Relaxed structures: Hf2TaS5Te

In Hf2TaS5Te, every Ta atom was replaced by V, Nb or W. Each began in the structure of Hf2TaS5Te, and the atoms and the lattice relaxed within its symmetry.

Hf2TaS5Te (P3m1), relaxed in r2SCAN+rVV10 (our DFT code):
{"group": "P3m1", "cell": {"a": 3.581, "c": 18.248}, "sites": [["Hf", "1a", 0, 0, 0.3297], ["Hf", "1a", 0, 0, 0.6495], ["S", "1b", "1/3", "2/3", 0.088], ["S", "1b", "1/3", "2/3", 0.4099], ["S", "1c", "2/3", "1/3", 0.2497], ["S", "1c", "2/3", "1/3", 0.5731], ["S", "1c", "2/3", "1/3", 0.9318], ["Ta", "1a", 0, 0, 0.0101], ["Te", "1b", "1/3", "2/3", 0.7581]]}

Hf2TaS5Te (P3m1), relaxed in vdW-DF3-opt1 (Quantum ESPRESSO):
{"group": "P3m1", "cell": {"a": 3.554, "c": 17.996}, "sites": [["Hf", "1a", 0, 0, 0.3296], ["Hf", "1a", 0, 0, 0.6494], ["S", "1b", "1/3", "2/3", 0.0904], ["S", "1b", "1/3", "2/3", 0.4119], ["S", "1c", "2/3", "1/3", 0.2476], ["S", "1c", "2/3", "1/3", 0.5709], ["S", "1c", "2/3", "1/3", 0.9298], ["Ta", "1a", 0, 0, 0.0103], ["Te", "1b", "1/3", "2/3", 0.7602]]}

Hf2VS5Te (P3m1), spin-polarized, unstable to distortion according to a learned potential, relaxed in rVV10 (our DFT code):
{"group": "P3m1", "cell": {"a": 3.621, "c": 17.741}, "sites": [["Hf", "1a", 0, 0, 0.326], ["Hf", "1a", 0, 0, 0.6534], ["S", "1b", "1/3", "2/3", 0.0816], ["S", "1b", "1/3", "2/3", 0.4098], ["S", "1c", "2/3", "1/3", 0.2433], ["S", "1c", "2/3", "1/3", 0.5744], ["S", "1c", "2/3", "1/3", 0.9349], ["Te", "1b", "1/3", "2/3", 0.7674], ["V", "1a", 0, 0, 0.0091]]}

Hf2NbS5Te (P3m1), relaxed in rVV10 (our DFT code):
{"group": "P3m1", "cell": {"a": 3.629, "c": 18.14}, "sites": [["Hf", "1a", 0, 0, 0.3294], ["Hf", "1a", 0, 0, 0.6494], ["Nb", "1a", 0, 0, 0.0099], ["S", "1b", "1/3", "2/3", 0.0898], ["S", "1b", "1/3", "2/3", 0.4108], ["S", "1c", "2/3", "1/3", 0.2484], ["S", "1c", "2/3", "1/3", 0.5722], ["S", "1c", "2/3", "1/3", 0.9295], ["Te", "1b", "1/3", "2/3", 0.7606]]}

Hf2WS5Te (P3m1), unstable to distortion according to a learned potential, relaxed in r2SCAN+rVV10 (our DFT code):
{"group": "P3m1", "cell": {"a": 3.549, "c": 18.082}, "sites": [["Hf", "1a", 0, 0, 0.3278], ["Hf", "1a", 0, 0, 0.6516], ["S", "1b", "1/3", "2/3", 0.0859], ["S", "1b", "1/3", "2/3", 0.4095], ["S", "1c", "2/3", "1/3", 0.2464], ["S", "1c", "2/3", "1/3", 0.5737], ["S", "1c", "2/3", "1/3", 0.9333], ["Te", "1b", "1/3", "2/3", 0.7619], ["W", "1a", 0, 0, 0.0098]]}

Hf2WS5Te (P3m1), unstable to distortion according to a learned potential, relaxed in rVV10 (our DFT code):
{"group": "P3m1", "cell": {"a": 3.595, "c": 18.057}, "sites": [["Hf", "1a", 0, 0, 0.3278], ["Hf", "1a", 0, 0, 0.6507], ["S", "1b", "1/3", "2/3", 0.0875], ["S", "1b", "1/3", "2/3", 0.4103], ["S", "1c", "2/3", "1/3", 0.2455], ["S", "1c", "2/3", "1/3", 0.5721], ["S", "1c", "2/3", "1/3", 0.9327], ["Te", "1b", "1/3", "2/3", 0.763], ["W", "1a", 0, 0, 0.0104]]}

Hf2WS5Te (P3m1), unstable to distortion according to a learned potential, relaxed in vdW-DF3-opt1 (Quantum ESPRESSO):
{"group": "P3m1", "cell": {"a": 3.522, "c": 17.833}, "sites": [["Hf", "1a", 0, 0, 0.3277], ["Hf", "1a", 0, 0, 0.6515], ["S", "1b", "1/3", "2/3", 0.0884], ["S", "1b", "1/3", "2/3", 0.4115], ["S", "1c", "2/3", "1/3", 0.244], ["S", "1c", "2/3", "1/3", 0.5713], ["S", "1c", "2/3", "1/3", 0.9314], ["Te", "1b", "1/3", "2/3", 0.7642], ["W", "1a", 0, 0, 0.01]]}

Hf2VS5Te (P3m1), held on the lattice of Hf2TaS5Te, spin-polarized, relaxed in r2SCAN+rVV10 (our DFT code):
{"group": "P3m1", "cell": {"a": 3.581, "c": 18.247}, "sites": [["Hf", "1a", 0, 0, 0.3268], ["Hf", "1a", 0, 0, 0.655], ["S", "1b", "1/3", "2/3", 0.0779], ["S", "1b", "1/3", "2/3", 0.4076], ["S", "1c", "2/3", "1/3", 0.2472], ["S", "1c", "2/3", "1/3", 0.5787], ["S", "1c", "2/3", "1/3", 0.9353], ["Te", "1b", "1/3", "2/3", 0.764], ["V", "1a", 0, 0, 0.0075]]}

Hf2VS5Te (P3m1), held on the lattice of Hf2TaS5Te, spin-polarized, relaxed in rVV10 (our DFT code):
{"group": "P3m1", "cell": {"a": 3.623, "c": 18.2}, "sites": [["Hf", "1a", 0, 0, 0.3264], ["Hf", "1a", 0, 0, 0.6538], ["S", "1b", "1/3", "2/3", 0.0797], ["S", "1b", "1/3", "2/3", 0.4082], ["S", "1c", "2/3", "1/3", 0.2456], ["S", "1c", "2/3", "1/3", 0.5766], ["S", "1c", "2/3", "1/3", 0.936], ["Te", "1b", "1/3", "2/3", 0.7653], ["V", "1a", 0, 0, 0.0086]]}
